Relaxed structures: Mg3Pb4Se7

One point defect at a time was put into Mg3Pb4Se7: Mg vacancy (site 1 of 2); H interstitial. The perfect cell has 42 atoms. Its lattice was held, and the atoms relaxed.

Mg3Pb4Se7 (C2/m), relaxed in r2SCAN:
{"group": "C2/m", "cell": {"a": 18.08, "b": 4.173, "c": 10.425, "beta": 112.81}, "sites": [["Mg", "2a", 0, 0, 0], ["Mg", "4i", 0.1437, 0, 0.4229], ["Pb", "4i", 0.0734, 0.5, 0.7153], ["Pb", "4i", 0.2163, 0.5, 0.158], ["Se", "2c", 0, 0, 0.5], ["Se", "4i", 0.0732, 0.5, 0.2183], ["Se", "4i", 0.1323, 0, 0.9475], ["Se", "4i", 0.2096, 0.5, 0.6054]]}

Mg3Pb4Se7 (C2/m), relaxed in PBEsol:
{"group": "C2/m", "cell": {"a": 17.905, "b": 4.139, "c": 10.272, "beta": 112.6}, "sites": [["Mg", "2a", 0, 0, 0], ["Mg", "4i", 0.1403, 0, 0.4199], ["Pb", "4i", 0.0745, 0.5, 0.7166], ["Pb", "4i", 0.2189, 0.5, 0.1601], ["Se", "2c", 0, 0, 0.5], ["Se", "4i", 0.072, 0.5, 0.216], ["Se", "4i", 0.1346, 0, 0.9471], ["Se", "4i", 0.2099, 0.5, 0.6049]]}

A neutral Mg vacancy (site 1 of 2) in Mg3Pb4Se7 (C2/m), 42-atom cell, relaxed in r2SCAN:
{"group": "C2/m", "cell": {"a": 18.08, "b": 12.519, "c": 10.425, "beta": 112.81}, "sites": [["Mg", "4g", 0, 0.3234, 0], ["Mg", "4i", 0.1407, 0, 0.4219], ["Mg", "8j", 0.1417, 0.3349, 0.4185], ["Pb", "4i", 0.0707, 0.5, 0.7161], ["Pb", "4i", 0.2192, 0.5, 0.1567], ["Pb", "8j", 0.0726, 0.166, 0.7197], ["Pb", "8j", 0.2143, 0.1653, 0.1583], ["Se", "2c", 0, 0, 0.5], ["Se", "4h", 0, 0.3342, 0.5], ["Se", "4i", 0.0701, 0.5, 0.218], ["Se", "4i", 0.1436, 0, 0.9382], ["Se", "4i", 0.2132, 0.5, 0.6058], ["Se", "8j", 0.0771, 0.1788, 0.2305], ["Se", "8j", 0.133, 0.3323, 0.9447], ["Se", "8j", 0.2094, 0.1662, 0.611]]}

A neutral Mg vacancy (site 1 of 2) in Mg3Pb4Se7 (C2/m), 42-atom cell, relaxed in PBEsol:
{"group": "C2/m", "cell": {"a": 17.905, "b": 12.417, "c": 10.272, "beta": 112.6}, "sites": [["Mg", "4g", 0, 0.3274, 0], ["Mg", "4i", 0.1373, 0, 0.4167], ["Mg", "8j", 0.1395, 0.3348, 0.4169], ["Pb", "4i", 0.0725, 0.5, 0.7162], ["Pb", "4i", 0.2211, 0.5, 0.1588], ["Pb", "8j", 0.0734, 0.1658, 0.7205], ["Pb", "8j", 0.2167, 0.1659, 0.1592], ["Se", "2c", 0, 0, 0.5], ["Se", "4h", 0, 0.3337, 0.5], ["Se", "4i", 0.0687, 0.5, 0.213], ["Se", "4i", 0.1428, 0, 0.9398], ["Se", "4i", 0.2127, 0.5, 0.6057], ["Se", "8j", 0.076, 0.1785, 0.2275], ["Se", "8j", 0.1354, 0.3329, 0.9435], ["Se", "8j", 0.2092, 0.166, 0.6098]]}

A neutral H interstitial in Mg3Pb4Se7 (C2/m), 42-atom cell, relaxed in r2SCAN:
43
Lattice="3.9225 0 -9.6593 -9.0394 6.2593 0.1115 9.0394 6.2593 -0.1115" pbc="T T T"
Se 10.566 6.259 -9.185
Se 1.256 4.128 -9.097
Mg -4.947 6.259 -9.064
Se 1.256 8.391 -9.097
Pb 7.208 6.259 -8.325
Pb -1.789 4.185 -8.054
Pb -1.789 8.334 -8.054
Se 4.386 6.259 -7.742
Se 4.443 2.002 -7.416
Se 4.443 10.517 -7.416
Pb 1.512 2.125 -6.835
Pb 1.554 6.259 -6.85
Pb 1.512 10.393 -6.835
Se 7.633 4.132 -6.023
Se 7.633 8.387 -6.023
Se -1.316 6.259 -5.754
Mg 4.862 4.13 -5.597
Mg 4.862 8.389 -5.597
Mg -4.055 6.259 -5.436
Se 2.174 4.191 -4.862
Se 10.818 6.259 -4.891
Se 2.174 8.327 -4.862
Mg 8.149 6.259 -4.216
Se 5.49 6.259 -4.058
Mg -1.084 4.138 -4.016
Mg -1.084 8.381 -4.016
Se -3.743 4.202 -3.673
Se -3.743 8.317 -3.673
Pb 2.336 2.088 -2.756
Pb 2.336 10.431 -2.756
Pb 2.661 6.259 -2.592
Se -0.537 2.223 -2.194
Se -0.537 10.296 -2.194
Se -0.499 6.259 -2.086
Pb 5.679 4.345 -1.547
Pb -3.342 6.259 -1.456
Pb 5.679 8.173 -1.547
H 4.323 6.259 -1.324
Se 2.455 4.057 -0.499
Se -6.491 6.259 -0.46
Se 2.455 8.462 -0.499
Mg -0.13 4.321 -0.175
Mg -0.13 8.198 -0.175

A neutral H interstitial in Mg3Pb4Se7 (C2/m), 42-atom cell, relaxed in PBEsol:
43
Lattice="3.8578 0 -9.5202 -8.9523 6.2087 0.0847 8.9523 6.2087 -0.0847" pbc="T T T"
Mg 3.771 4.15 -9.514
Mg 3.771 8.267 -9.514
Se 1.173 4.102 -8.984
Se 10.342 6.209 -8.966
Se 1.173 8.315 -8.984
Pb 7.175 6.209 -8.177
Pb -1.79 4.16 -7.914
Pb -1.79 8.257 -7.914
Se 4.309 6.209 -7.565
Se 4.323 2.059 -7.428
Se 4.323 10.358 -7.428
Pb 1.449 2.108 -6.762
Pb 1.447 6.209 -6.796
Pb 1.449 10.309 -6.762
Se 7.559 4.131 -5.87
Se 7.559 8.286 -5.87
Se -1.405 6.209 -5.686
Mg 4.765 4.114 -5.577
Mg 4.765 8.303 -5.577
Mg -4.196 6.209 -5.415
Se 10.865 6.209 -4.837
Se 1.983 4.164 -4.731
Se 1.983 8.254 -4.731
Mg 8.086 6.209 -4.082
Se 5.385 6.209 -3.989
Mg -0.905 4.118 -3.938
Mg -0.905 8.3 -3.938
Se -3.664 4.125 -3.67
Se -3.664 8.292 -3.67
Pb 2.399 2.066 -2.711
Pb 2.399 10.352 -2.711
Pb 2.568 6.209 -2.566
Se -0.493 2.044 -2.051
Se -0.493 10.374 -2.051
Se -0.445 6.209 -2.017
Pb 5.552 4.32 -1.541
Pb -3.288 6.209 -1.492
Pb 5.552 8.098 -1.541
H 4.276 6.209 -1.267
Se 2.486 4.023 -0.482
Se -6.315 6.209 -0.453
Se 2.486 8.394 -0.482
Mg -8.893 6.209 0.08
